Relaxed structures: Ag2CuSn

In Ag2CuSn at 4 GPa, every Sn atom was replaced by Al, In or Pb. Each began in the structure of Ag2CuSn, and the atoms and the lattice relaxed at 4 GPa within its symmetry.

Ag2CuSn (P-6m2), at 4 GPa, relaxed in r2SCAN (VASP):
{"group": "P-6m2", "cell": {"a": 3.009, "c": 17.685}, "sites": [["Ag", "2g", 0, 0, 0.2317], ["Ag", "2i", "2/3", "1/3", 0.3596], ["Cu", "2i", "2/3", "1/3", 0.1184], ["Sn", "1a", 0, 0, 0], ["Sn", "1b", 0, 0, 0.5]]}

Ag2CuSn (P-6m2), at 4 GPa, relaxed in PBEsol (Quantum ESPRESSO):
{"group": "P-6m2", "cell": {"a": 2.971, "c": 17.505}, "sites": [["Ag", "2g", 0, 0, 0.233], ["Ag", "2i", "2/3", "1/3", 0.3609], ["Cu", "2i", "2/3", "1/3", 0.119], ["Sn", "1a", 0, 0, 0], ["Sn", "1b", 0, 0, 0.5]]}

Ag2CuSn (P-6m2), at 4 GPa, relaxed in PBE (VASP):
{"group": "P-6m2", "cell": {"a": 3.034, "c": 17.881}, "sites": [["Ag", "2g", 0, 0, 0.2327], ["Ag", "2i", "2/3", "1/3", 0.3606], ["Cu", "2i", "2/3", "1/3", 0.119], ["Sn", "1a", 0, 0, 0], ["Sn", "1b", 0, 0, 0.5]]}

Ag2CuSn (P-6m2), at 4 GPa, relaxed in LDA (CP2K):
{"group": "P-6m2", "cell": {"a": 2.955, "c": 17.426}, "sites": [["Ag", "2g", 0, 0, 0.2323], ["Ag", "2i", "2/3", "1/3", 0.3601], ["Cu", "2i", "2/3", "1/3", 0.119], ["Sn", "1a", 0, 0, 0], ["Sn", "1b", 0, 0, 0.5]]}

Ag2CuAl (P-6m2), at 4 GPa, relaxed in r2SCAN (VASP):
{"group": "P-6m2", "cell": {"a": 2.816, "c": 17.329}, "sites": [["Ag", "2g", 0, 0, 0.2341], ["Ag", "2i", "2/3", "1/3", 0.3728], ["Al", "1a", 0, 0, 0], ["Al", "1b", 0, 0, 0.5], ["Cu", "2i", "2/3", "1/3", 0.1101]]}

Ag2CuAl (P-6m2), at 4 GPa, relaxed in PBEsol (Quantum ESPRESSO):
{"group": "P-6m2", "cell": {"a": 2.8, "c": 17.14}, "sites": [["Ag", "2g", 0, 0, 0.235], ["Ag", "2i", "2/3", "1/3", 0.373], ["Al", "1a", 0, 0, 0], ["Al", "1b", 0, 0, 0.5], ["Cu", "2i", "2/3", "1/3", 0.111]]}

Ag2CuAl (P-6m2), at 4 GPa, relaxed in LDA (CP2K):
{"group": "P-6m2", "cell": {"a": 2.788, "c": 16.988}, "sites": [["Ag", "2g", 0, 0, 0.2346], ["Ag", "2i", "2/3", "1/3", 0.3732], ["Al", "1a", 0, 0, 0], ["Al", "1b", 0, 0, 0.5], ["Cu", "2i", "2/3", "1/3", 0.1104]]}

Ag2CuIn (P-6m2), at 4 GPa, relaxed in r2SCAN (VASP):
{"group": "P-6m2", "cell": {"a": 2.957, "c": 17.722}, "sites": [["Ag", "2g", 0, 0, 0.2338], ["Ag", "2i", "2/3", "1/3", 0.3633], ["Cu", "2i", "2/3", "1/3", 0.119], ["In", "1a", 0, 0, 0], ["In", "1b", 0, 0, 0.5]]}

Ag2CuIn (P-6m2), at 4 GPa, relaxed in PBEsol (Quantum ESPRESSO):
{"group": "P-6m2", "cell": {"a": 2.917, "c": 17.511}, "sites": [["Ag", "2g", 0, 0, 0.2349], ["Ag", "2i", "2/3", "1/3", 0.3645], ["Cu", "2i", "2/3", "1/3", 0.1193], ["In", "1a", 0, 0, 0], ["In", "1b", 0, 0, 0.5]]}

Ag2CuIn (P-6m2), at 4 GPa, relaxed in LDA (CP2K):
{"group": "P-6m2", "cell": {"a": 2.911, "c": 17.407}, "sites": [["Ag", "2g", 0, 0, 0.2344], ["Ag", "2i", "2/3", "1/3", 0.3642], ["Cu", "2i", "2/3", "1/3", 0.1193], ["In", "1a", 0, 0, 0], ["In", "1b", 0, 0, 0.5]]}

Ag2CuPb (P-6m2), at 4 GPa, relaxed in r2SCAN (VASP):
{"group": "P-6m2", "cell": {"a": 3.12, "c": 17.532}, "sites": [["Ag", "2g", 0, 0, 0.2315], ["Ag", "2i", "2/3", "1/3", 0.3553], ["Cu", "2i", "2/3", "1/3", 0.1233], ["Pb", "1a", 0, 0, 0], ["Pb", "1b", 0, 0, 0.5]]}

Ag2CuPb (P-6m2), at 4 GPa, relaxed in PBEsol (Quantum ESPRESSO):
{"group": "P-6m2", "cell": {"a": 3.064, "c": 17.456}, "sites": [["Ag", "2g", 0, 0, 0.233], ["Ag", "2i", "2/3", "1/3", 0.357], ["Cu", "2i", "2/3", "1/3", 0.1237], ["Pb", "1a", 0, 0, 0], ["Pb", "1b", 0, 0, 0.5]]}

Ag2CuPb (P-6m2), at 4 GPa, relaxed in PBE (VASP):
{"group": "P-6m2", "cell": {"a": 3.133, "c": 17.849}, "sites": [["Ag", "2g", 0, 0, 0.2331], ["Ag", "2i", "2/3", "1/3", 0.3566], ["Cu", "2i", "2/3", "1/3", 0.1246], ["Pb", "1a", 0, 0, 0], ["Pb", "1b", 0, 0, 0.5]]}

Ag2CuPb (P-6m2), at 4 GPa, relaxed in LDA (CP2K):
{"group": "P-6m2", "cell": {"a": 3.017, "c": 17.529}, "sites": [["Ag", "2g", 0, 0, 0.2328], ["Ag", "2i", "2/3", "1/3", 0.357], ["Cu", "2i", "2/3", "1/3", 0.1234], ["Pb", "1a", 0, 0, 0], ["Pb", "1b", 0, 0, 0.5]]}
